Relaxed structures: Hf2ZrC3

One point defect at a time was put into Hf2ZrC3: C vacancy (site 3 of 4); Zr vacancy. The perfect cell has 36 atoms. Its lattice was held, and the atoms relaxed.

Hf2ZrC3 (P-3m1), relaxed in r2SCAN:
{"group": "P-3m1", "cell": {"a": 3.297, "c": 16.168}, "sites": [["C", "1a", 0, 0, 0], ["C", "1b", 0, 0, 0.5], ["C", "2d", "1/3", "2/3", 0.1654], ["C", "2d", "1/3", "2/3", 0.6696], ["Hf", "2c", 0, 0, 0.2482], ["Hf", "2d", "1/3", "2/3", 0.9173], ["Zr", "2d", "1/3", "2/3", 0.4154]]}

Hf2ZrC3 (P-3m1), relaxed in PBEsol:
{"group": "P-3m1", "cell": {"a": 3.272, "c": 16.039}, "sites": [["C", "1a", 0, 0, 0], ["C", "1b", 0, 0, 0.5], ["C", "2d", "1/3", "2/3", 0.3307], ["C", "2d", "1/3", "2/3", 0.8345], ["Hf", "2c", 0, 0, 0.2483], ["Hf", "2d", "1/3", "2/3", 0.0828], ["Zr", "2d", "1/3", "2/3", 0.5845]]}

A neutral C vacancy (site 3 of 4) in Hf2ZrC3 (P-3m1), 36-atom cell, relaxed in r2SCAN:
{"group": "P-31m", "cell": {"a": 5.711, "c": 16.168}, "sites": [["C", "1b", 0, 0, 0.5], ["C", "2c", "1/3", "2/3", 0], ["C", "2d", "1/3", "2/3", 0.5], ["C", "6k", 0, 0.3339, 0.3297], ["C", "6k", 0, 0.3339, 0.8366], ["Hf", "2e", 0, 0, 0.2487], ["Hf", "4h", "1/3", "2/3", 0.2515], ["Hf", "6k", 0, 0.3495, 0.0865], ["Zr", "6k", 0, 0.3331, 0.5838]]}

A neutral C vacancy (site 3 of 4) in Hf2ZrC3 (P-3m1), 36-atom cell, relaxed in PBEsol:
{"group": "P-31m", "cell": {"a": 5.667, "c": 16.039}, "sites": [["C", "1b", 0, 0, 0.5], ["C", "2c", "1/3", "2/3", 0], ["C", "2d", "1/3", "2/3", 0.5], ["C", "6k", 0, 0.3338, 0.3302], ["C", "6k", 0, 0.3343, 0.8362], ["Hf", "2e", 0, 0, 0.2488], ["Hf", "4h", "1/3", "2/3", 0.2512], ["Hf", "6k", 0, 0.3481, 0.0863], ["Zr", "6k", 0, 0.333, 0.5838]]}

A neutral Zr vacancy in Hf2ZrC3 (P-3m1), 36-atom cell, relaxed in r2SCAN:
{"group": "P31m", "cell": {"a": 5.711, "c": 16.168}, "sites": [["C", "1a", 0, 0, 0.1675], ["C", "1a", 0, 0, 0.6678], ["C", "2b", "1/3", "2/3", 0.1639], ["C", "2b", "1/3", "2/3", 0.6709], ["C", "3c", 0, 0.3334, 0.0001], ["C", "3c", 0, 0.3551, 0.5038], ["C", "3c", 0, 0.6468, 0.3266], ["C", "3c", 0, 0.6664, 0.8346], ["Hf", "1a", 0, 0, 0.9173], ["Hf", "2b", "1/3", "2/3", 0.9172], ["Hf", "3c", 0, 0.3282, 0.2507], ["Hf", "3c", 0, 0.3362, 0.7511], ["Hf", "3c", 0, 0.6634, 0.0834], ["Zr", "2b", "1/3", "2/3", 0.4153], ["Zr", "3c", 0, 0.6708, 0.582]]}

A neutral Zr vacancy in Hf2ZrC3 (P-3m1), 36-atom cell, relaxed in PBEsol:
{"group": "P31m", "cell": {"a": 5.667, "c": 16.039}, "sites": [["C", "1a", 0, 0, 0.3325], ["C", "1a", 0, 0, 0.8324], ["C", "2b", "1/3", "2/3", 0.3299], ["C", "2b", "1/3", "2/3", 0.8353], ["C", "3c", 0, 0.3336, 0.1656], ["C", "3c", 0, 0.351, 0.6725], ["C", "3c", 0, 0.6474, 0.4969], ["C", "3c", 0, 0.6665, 0.9998], ["Hf", "1a", 0, 0, 0.0827], ["Hf", "2b", "1/3", "2/3", 0.0828], ["Hf", "3c", 0, 0.3361, 0.9168], ["Hf", "3c", 0, 0.6642, 0.2488], ["Hf", "3c", 0, 0.6712, 0.7496], ["Zr", "2b", "1/3", "2/3", 0.5846], ["Zr", "3c", 0, 0.3297, 0.4176]]}
